Relaxed structures: ZrTiCoPd

Films of ZrTiCoPd with (110) faces were cut to different thicknesses. Each has the bulk's composition, and bare surfaces. Indices refer to the conventional cell of the ordered crystal (P4mm). The in-plane lattice was held at the bulk's, and all atoms relaxed.

ZrTiCoPd (P4mm), relaxed in PBEsol:
{"group": "P4mm", "cell": {"a": 2.949, "c": 6.975}, "sites": [["Co", "1b", 0.5, 0.5, 0.2731], ["Pd", "1b", 0.5, 0.5, 0.6968], ["Ti", "1a", 0, 0, 0.4572], ["Zr", "1a", 0, 0, 0.0005]]}

The (110) surface of ZrTiCoPd (P4mm), 4.2 Å film, relaxed in r2SCAN:
8
Lattice="7.0193 0 0 0 4.2063 0 0 0 15.0854" pbc="T T F"
Zr 6.953 2.103 6.373
Ti 3.846 2.103 6.493
Pd 1.99 0 6.671
Co 5.267 0 6.804
Co 5.267 2.103 8.281
Pd 1.99 2.103 8.414
Ti 3.846 0 8.592
Zr 6.953 0 8.712

The (110) surface of ZrTiCoPd (P4mm), 4.2 Å film, relaxed in PBEsol:
8
Lattice="6.9744 0 0 0 4.171 0 0 0 15.0854" pbc="T T F"
Zr 6.927 2.086 6.383
Ti 3.81 2.086 6.505
Pd 1.963 0 6.678
Co 5.24 0 6.806
Co 5.24 2.086 8.28
Pd 1.963 2.086 8.407
Ti 3.81 0 8.58
Zr 6.927 0 8.703

The (110) surface of ZrTiCoPd (P4mm), 6.3 Å film, relaxed in r2SCAN:
12
Lattice="7.0193 0 0 0 4.2063 0 0 0 17.1708" pbc="T T F"
Ti 3.84 2.103 6.429
Zr 6.853 2.103 6.362
Pd 2.09 0 6.614
Co 5.223 0 6.722
Zr 0.07 0 8.585
Ti 3.791 0 8.585
Pd 2.151 2.103 8.585
Co 5.123 2.103 8.585
Co 5.223 0 10.449
Pd 2.09 0 10.557
Ti 3.84 2.103 10.741
Zr 6.853 2.103 10.809

The (110) surface of ZrTiCoPd (P4mm), 6.3 Å film, relaxed in PBEsol:
12
Lattice="6.9744 0 0 0 4.171 0 0 0 17.1708" pbc="T T F"
Ti 3.819 2.086 6.45
Zr 6.851 2.086 6.449
Pd 2.07 0 6.617
Co 5.166 0 6.719
Zr 0.054 0 8.585
Ti 3.768 0 8.585
Pd 2.135 2.086 8.585
Co 5.076 2.086 8.585
Co 5.166 0 10.452
Pd 2.07 0 10.554
Ti 3.819 2.086 10.721
Zr 6.851 2.086 10.722

The (110) surface of ZrTiCoPd (P4mm), 8.3 Å film, relaxed in r2SCAN:
16
Lattice="7.0193 0 0 0 4.2063 0 0 0 19.2562" pbc="T T F"
Ti 3.851 2.103 6.401
Zr 6.908 2.103 6.417
Pd 2.091 0 6.607
Co 5.206 0 6.727
Pd 2.147 2.103 8.536
Co 5.09 2.103 8.521
Zr 0.013 0 8.601
Ti 3.786 0 8.557
Pd 2.147 0 10.721
Co 5.09 0 10.735
Zr 0.013 2.103 10.655
Ti 3.786 2.103 10.699
Co 5.206 2.103 12.529
Pd 2.091 2.103 12.649
Zr 6.908 0 12.84
Ti 3.851 0 12.855

The (110) surface of ZrTiCoPd (P4mm), 8.3 Å film, relaxed in PBEsol:
16
Lattice="6.9744 0 0 0 4.171 0 0 0 19.2562" pbc="T T F"
Ti 3.826 2.086 6.425
Zr 6.884 2.086 6.461
Pd 2.064 0 6.634
Co 5.17 0 6.734
Pd 2.124 2.086 8.549
Co 5.057 2.086 8.521
Zr 0.01 0 8.617
Ti 3.77 0 8.568
Zr 0.01 2.086 10.639
Pd 2.124 0 10.708
Co 5.057 0 10.735
Ti 3.77 2.086 10.689
Co 5.17 2.086 12.523
Pd 2.064 2.086 12.622
Ti 3.826 0 12.832
Zr 6.884 0 12.795
